Relaxed structures: Cd2Hg3Zn3S8

In Cd2Hg3Zn3S8, every S atom was replaced by Se or Te. Each began in the structure of Cd2Hg3Zn3S8, and the atoms and the lattice relaxed within its symmetry.

Cd2Hg3Zn3S8 (P3m1), relaxed in r2SCAN (our DFT code):
{"group": "P3m1", "cell": {"a": 4.016, "c": 26.73}, "sites": [["Cd", "1b", "1/3", "2/3", 0.4991], ["Cd", "1b", "1/3", "2/3", 0.7428], ["Hg", "1b", "1/3", "2/3", 0.0094], ["Hg", "1b", "1/3", "2/3", 0.2555], ["Hg", "1c", "2/3", "1/3", 0.8761], ["S", "1b", "1/3", "2/3", 0.1043], ["S", "1b", "1/3", "2/3", 0.3503], ["S", "1b", "1/3", "2/3", 0.5938], ["S", "1b", "1/3", "2/3", 0.8372], ["S", "1c", "2/3", "1/3", 0.2166], ["S", "1c", "2/3", "1/3", 0.4627], ["S", "1c", "2/3", "1/3", 0.7067], ["S", "1c", "2/3", "1/3", 0.9704], ["Zn", "1c", "2/3", "1/3", 0.1296], ["Zn", "1c", "2/3", "1/3", 0.3757], ["Zn", "1c", "2/3", "1/3", 0.6198]]}

Cd2Hg3Zn3S8 (P3m1), relaxed in PBEsol (our DFT code):
{"group": "P3m1", "cell": {"a": 3.987, "c": 26.473}, "sites": [["Cd", "1b", "1/3", "2/3", 0.4991], ["Cd", "1b", "1/3", "2/3", 0.743], ["Hg", "1b", "1/3", "2/3", 0.0091], ["Hg", "1b", "1/3", "2/3", 0.2552], ["Hg", "1c", "2/3", "1/3", 0.876], ["S", "1b", "1/3", "2/3", 0.1042], ["S", "1b", "1/3", "2/3", 0.3502], ["S", "1b", "1/3", "2/3", 0.594], ["S", "1b", "1/3", "2/3", 0.8375], ["S", "1c", "2/3", "1/3", 0.2168], ["S", "1c", "2/3", "1/3", 0.4629], ["S", "1c", "2/3", "1/3", 0.7071], ["S", "1c", "2/3", "1/3", 0.9704], ["Zn", "1c", "2/3", "1/3", 0.1293], ["Zn", "1c", "2/3", "1/3", 0.3755], ["Zn", "1c", "2/3", "1/3", 0.6197]]}

Cd2Hg3Zn3S8 (P3m1), relaxed in optPBE-vdW (VASP):
{"group": "P3m1", "cell": {"a": 4.075, "c": 27.167}, "sites": [["Cd", "1b", "1/3", "2/3", 0.4993], ["Cd", "1b", "1/3", "2/3", 0.7425], ["Hg", "1b", "1/3", "2/3", 0.0094], ["Hg", "1b", "1/3", "2/3", 0.2558], ["Hg", "1c", "2/3", "1/3", 0.8757], ["S", "1b", "1/3", "2/3", 0.1044], ["S", "1b", "1/3", "2/3", 0.3507], ["S", "1b", "1/3", "2/3", 0.5937], ["S", "1b", "1/3", "2/3", 0.8365], ["S", "1c", "2/3", "1/3", 0.2166], ["S", "1c", "2/3", "1/3", 0.4631], ["S", "1c", "2/3", "1/3", 0.7065], ["S", "1c", "2/3", "1/3", 0.9701], ["Zn", "1c", "2/3", "1/3", 0.1297], ["Zn", "1c", "2/3", "1/3", 0.3762], ["Zn", "1c", "2/3", "1/3", 0.6197]]}

Cd2Hg3Zn3S8 (P3m1), relaxed in r2SCAN+rVV10 (our DFT code):
{"group": "P3m1", "cell": {"a": 3.991, "c": 26.66}, "sites": [["Cd", "1b", "1/3", "2/3", 0.4992], ["Cd", "1b", "1/3", "2/3", 0.743], ["Hg", "1b", "1/3", "2/3", 0.0098], ["Hg", "1b", "1/3", "2/3", 0.2557], ["Hg", "1c", "2/3", "1/3", 0.8764], ["S", "1b", "1/3", "2/3", 0.1044], ["S", "1b", "1/3", "2/3", 0.3502], ["S", "1b", "1/3", "2/3", 0.5937], ["S", "1b", "1/3", "2/3", 0.8371], ["S", "1c", "2/3", "1/3", 0.2164], ["S", "1c", "2/3", "1/3", 0.4624], ["S", "1c", "2/3", "1/3", 0.7064], ["S", "1c", "2/3", "1/3", 0.9704], ["Zn", "1c", "2/3", "1/3", 0.1295], ["Zn", "1c", "2/3", "1/3", 0.3756], ["Zn", "1c", "2/3", "1/3", 0.6197]]}

Cd2Hg3Zn3Se8 (P3m1), relaxed in PBEsol (our DFT code):
{"group": "P3m1", "cell": {"a": 4.178, "c": 27.687}, "sites": [["Cd", "1b", "1/3", "2/3", 0.4992], ["Cd", "1b", "1/3", "2/3", 0.7435], ["Hg", "1b", "1/3", "2/3", 0.0084], ["Hg", "1b", "1/3", "2/3", 0.2547], ["Hg", "1c", "2/3", "1/3", 0.8757], ["Se", "1b", "1/3", "2/3", 0.1034], ["Se", "1b", "1/3", "2/3", 0.3498], ["Se", "1b", "1/3", "2/3", 0.5941], ["Se", "1b", "1/3", "2/3", 0.8382], ["Se", "1c", "2/3", "1/3", 0.2171], ["Se", "1c", "2/3", "1/3", 0.4635], ["Se", "1c", "2/3", "1/3", 0.708], ["Se", "1c", "2/3", "1/3", 0.9704], ["Zn", "1c", "2/3", "1/3", 0.1289], ["Zn", "1c", "2/3", "1/3", 0.3753], ["Zn", "1c", "2/3", "1/3", 0.6198]]}

Cd2Hg3Zn3Se8 (P3m1), relaxed in optPBE-vdW (VASP):
{"group": "P3m1", "cell": {"a": 4.277, "c": 28.455}, "sites": [["Cd", "1b", "1/3", "2/3", 0.4994], ["Cd", "1b", "1/3", "2/3", 0.743], ["Hg", "1b", "1/3", "2/3", 0.0086], ["Hg", "1b", "1/3", "2/3", 0.2553], ["Hg", "1c", "2/3", "1/3", 0.8755], ["Se", "1b", "1/3", "2/3", 0.1036], ["Se", "1b", "1/3", "2/3", 0.3502], ["Se", "1b", "1/3", "2/3", 0.5939], ["Se", "1b", "1/3", "2/3", 0.8374], ["Se", "1c", "2/3", "1/3", 0.2169], ["Se", "1c", "2/3", "1/3", 0.4637], ["Se", "1c", "2/3", "1/3", 0.7077], ["Se", "1c", "2/3", "1/3", 0.97], ["Zn", "1c", "2/3", "1/3", 0.1292], ["Zn", "1c", "2/3", "1/3", 0.3759], ["Zn", "1c", "2/3", "1/3", 0.6199]]}

Cd2Hg3Zn3Se8 (P3m1), relaxed in r2SCAN+rVV10 (our DFT code):
{"group": "P3m1", "cell": {"a": 4.178, "c": 27.812}, "sites": [["Cd", "1b", "1/3", "2/3", 0.4993], ["Cd", "1b", "1/3", "2/3", 0.7436], ["Hg", "1b", "1/3", "2/3", 0.0088], ["Hg", "1b", "1/3", "2/3", 0.255], ["Hg", "1c", "2/3", "1/3", 0.8761], ["Se", "1b", "1/3", "2/3", 0.1036], ["Se", "1b", "1/3", "2/3", 0.3498], ["Se", "1b", "1/3", "2/3", 0.5939], ["Se", "1b", "1/3", "2/3", 0.8379], ["Se", "1c", "2/3", "1/3", 0.2167], ["Se", "1c", "2/3", "1/3", 0.463], ["Se", "1c", "2/3", "1/3", 0.7076], ["Se", "1c", "2/3", "1/3", 0.9704], ["Zn", "1c", "2/3", "1/3", 0.1289], ["Zn", "1c", "2/3", "1/3", 0.3752], ["Zn", "1c", "2/3", "1/3", 0.6199]]}

Cd2Hg3Zn3Te8 (P3m1), relaxed in r2SCAN (our DFT code):
{"group": "P3m1", "cell": {"a": 4.507, "c": 29.821}, "sites": [["Cd", "1b", "1/3", "2/3", 0.4993], ["Cd", "1b", "1/3", "2/3", 0.7454], ["Hg", "1b", "1/3", "2/3", 0.0068], ["Hg", "1b", "1/3", "2/3", 0.2534], ["Hg", "1c", "2/3", "1/3", 0.8762], ["Te", "1b", "1/3", "2/3", 0.1016], ["Te", "1b", "1/3", "2/3", 0.3481], ["Te", "1b", "1/3", "2/3", 0.5942], ["Te", "1b", "1/3", "2/3", 0.8401], ["Te", "1c", "2/3", "1/3", 0.2171], ["Te", "1c", "2/3", "1/3", 0.4636], ["Te", "1c", "2/3", "1/3", 0.71], ["Te", "1c", "2/3", "1/3", 0.9706], ["Zn", "1c", "2/3", "1/3", 0.128], ["Zn", "1c", "2/3", "1/3", 0.3746], ["Zn", "1c", "2/3", "1/3", 0.6211]]}

Cd2Hg3Zn3Te8 (P3m1), relaxed in PBEsol (our DFT code):
{"group": "P3m1", "cell": {"a": 4.468, "c": 29.528}, "sites": [["Cd", "1b", "1/3", "2/3", 0.4993], ["Cd", "1b", "1/3", "2/3", 0.7453], ["Hg", "1b", "1/3", "2/3", 0.0068], ["Hg", "1b", "1/3", "2/3", 0.2534], ["Hg", "1c", "2/3", "1/3", 0.876], ["Te", "1b", "1/3", "2/3", 0.1017], ["Te", "1b", "1/3", "2/3", 0.3482], ["Te", "1b", "1/3", "2/3", 0.5942], ["Te", "1b", "1/3", "2/3", 0.8401], ["Te", "1c", "2/3", "1/3", 0.2172], ["Te", "1c", "2/3", "1/3", 0.4639], ["Te", "1c", "2/3", "1/3", 0.7101], ["Te", "1c", "2/3", "1/3", 0.9706], ["Zn", "1c", "2/3", "1/3", 0.128], ["Zn", "1c", "2/3", "1/3", 0.3745], ["Zn", "1c", "2/3", "1/3", 0.6208]]}

Cd2Hg3Zn3Te8 (P3m1), relaxed in optPBE-vdW (VASP):
{"group": "P3m1", "cell": {"a": 4.576, "c": 30.362}, "sites": [["Cd", "1b", "1/3", "2/3", 0.4995], ["Cd", "1b", "1/3", "2/3", 0.7448], ["Hg", "1b", "1/3", "2/3", 0.007], ["Hg", "1b", "1/3", "2/3", 0.2539], ["Hg", "1c", "2/3", "1/3", 0.8758], ["Te", "1b", "1/3", "2/3", 0.1017], ["Te", "1b", "1/3", "2/3", 0.3485], ["Te", "1b", "1/3", "2/3", 0.5941], ["Te", "1b", "1/3", "2/3", 0.8393], ["Te", "1c", "2/3", "1/3", 0.2171], ["Te", "1c", "2/3", "1/3", 0.4641], ["Te", "1c", "2/3", "1/3", 0.7098], ["Te", "1c", "2/3", "1/3", 0.9701], ["Zn", "1c", "2/3", "1/3", 0.1283], ["Zn", "1c", "2/3", "1/3", 0.3752], ["Zn", "1c", "2/3", "1/3", 0.6208]]}

Cd2Hg3Zn3Te8 (P3m1), relaxed in r2SCAN+rVV10 (our DFT code):
{"group": "P3m1", "cell": {"a": 4.475, "c": 29.671}, "sites": [["Cd", "1b", "1/3", "2/3", 0.4994], ["Cd", "1b", "1/3", "2/3", 0.7456], ["Hg", "1b", "1/3", "2/3", 0.007], ["Hg", "1b", "1/3", "2/3", 0.2535], ["Hg", "1c", "2/3", "1/3", 0.8764], ["Te", "1b", "1/3", "2/3", 0.1017], ["Te", "1b", "1/3", "2/3", 0.348], ["Te", "1b", "1/3", "2/3", 0.5942], ["Te", "1b", "1/3", "2/3", 0.8401], ["Te", "1c", "2/3", "1/3", 0.2169], ["Te", "1c", "2/3", "1/3", 0.4634], ["Te", "1c", "2/3", "1/3", 0.7099], ["Te", "1c", "2/3", "1/3", 0.9706], ["Zn", "1c", "2/3", "1/3", 0.1279], ["Zn", "1c", "2/3", "1/3", 0.3744], ["Zn", "1c", "2/3", "1/3", 0.621]]}

Cd2Hg3Zn3Se8 (P3m1), held on the lattice of Cd2Hg3Zn3S8, relaxed in r2SCAN (our DFT code):
{"group": "P3m1", "cell": {"a": 4.016, "c": 26.731}, "sites": [["Cd", "1b", "1/3", "2/3", 0.4998], ["Cd", "1b", "1/3", "2/3", 0.7432], ["Hg", "1b", "1/3", "2/3", 0.0106], ["Hg", "1b", "1/3", "2/3", 0.2564], ["Hg", "1c", "2/3", "1/3", 0.8767], ["Se", "1b", "1/3", "2/3", 0.1051], ["Se", "1b", "1/3", "2/3", 0.3508], ["Se", "1b", "1/3", "2/3", 0.5941], ["Se", "1b", "1/3", "2/3", 0.837], ["Se", "1c", "2/3", "1/3", 0.2164], ["Se", "1c", "2/3", "1/3", 0.4624], ["Se", "1c", "2/3", "1/3", 0.7061], ["Se", "1c", "2/3", "1/3", 0.9706], ["Zn", "1c", "2/3", "1/3", 0.1283], ["Zn", "1c", "2/3", "1/3", 0.3743], ["Zn", "1c", "2/3", "1/3", 0.6181]]}

Cd2Hg3Zn3Se8 (P3m1), held on the lattice of Cd2Hg3Zn3S8, relaxed in PBEsol (our DFT code):
{"group": "P3m1", "cell": {"a": 3.987, "c": 26.473}, "sites": [["Cd", "1b", "1/3", "2/3", 0.4998], ["Cd", "1b", "1/3", "2/3", 0.7431], ["Hg", "1b", "1/3", "2/3", 0.0106], ["Hg", "1b", "1/3", "2/3", 0.2564], ["Hg", "1c", "2/3", "1/3", 0.8765], ["Se", "1b", "1/3", "2/3", 0.1054], ["Se", "1b", "1/3", "2/3", 0.3511], ["Se", "1b", "1/3", "2/3", 0.5943], ["Se", "1b", "1/3", "2/3", 0.8371], ["Se", "1c", "2/3", "1/3", 0.2166], ["Se", "1c", "2/3", "1/3", 0.4626], ["Se", "1c", "2/3", "1/3", 0.7061], ["Se", "1c", "2/3", "1/3", 0.9707], ["Zn", "1c", "2/3", "1/3", 0.1281], ["Zn", "1c", "2/3", "1/3", 0.3741], ["Zn", "1c", "2/3", "1/3", 0.6177]]}

Cd2Hg3Zn3Se8 (P3m1), held on the lattice of Cd2Hg3Zn3S8, relaxed in optPBE-vdW (VASP):
{"group": "P3m1", "cell": {"a": 4.075, "c": 27.169}, "sites": [["Cd", "1b", "1/3", "2/3", 0.4999], ["Cd", "1b", "1/3", "2/3", 0.7427], ["Hg", "1b", "1/3", "2/3", 0.0107], ["Hg", "1b", "1/3", "2/3", 0.2568], ["Hg", "1c", "2/3", "1/3", 0.8764], ["Se", "1b", "1/3", "2/3", 0.1053], ["Se", "1b", "1/3", "2/3", 0.3513], ["Se", "1b", "1/3", "2/3", 0.594], ["Se", "1b", "1/3", "2/3", 0.8364], ["Se", "1c", "2/3", "1/3", 0.2165], ["Se", "1c", "2/3", "1/3", 0.4627], ["Se", "1c", "2/3", "1/3", 0.7059], ["Se", "1c", "2/3", "1/3", 0.9703], ["Zn", "1c", "2/3", "1/3", 0.1286], ["Zn", "1c", "2/3", "1/3", 0.3747], ["Zn", "1c", "2/3", "1/3", 0.6179]]}

Cd2Hg3Zn3Se8 (P3m1), held on the lattice of Cd2Hg3Zn3S8, relaxed in r2SCAN+rVV10 (our DFT code):
{"group": "P3m1", "cell": {"a": 3.991, "c": 26.66}, "sites": [["Cd", "1b", "1/3", "2/3", 0.4999], ["Cd", "1b", "1/3", "2/3", 0.7433], ["Hg", "1b", "1/3", "2/3", 0.011], ["Hg", "1b", "1/3", "2/3", 0.2567], ["Hg", "1c", "2/3", "1/3", 0.877], ["Se", "1b", "1/3", "2/3", 0.1052], ["Se", "1b", "1/3", "2/3", 0.3508], ["Se", "1b", "1/3", "2/3", 0.594], ["Se", "1b", "1/3", "2/3", 0.8369], ["Se", "1c", "2/3", "1/3", 0.2162], ["Se", "1c", "2/3", "1/3", 0.4621], ["Se", "1c", "2/3", "1/3", 0.7058], ["Se", "1c", "2/3", "1/3", 0.9706], ["Zn", "1c", "2/3", "1/3", 0.1283], ["Zn", "1c", "2/3", "1/3", 0.3742], ["Zn", "1c", "2/3", "1/3", 0.618]]}
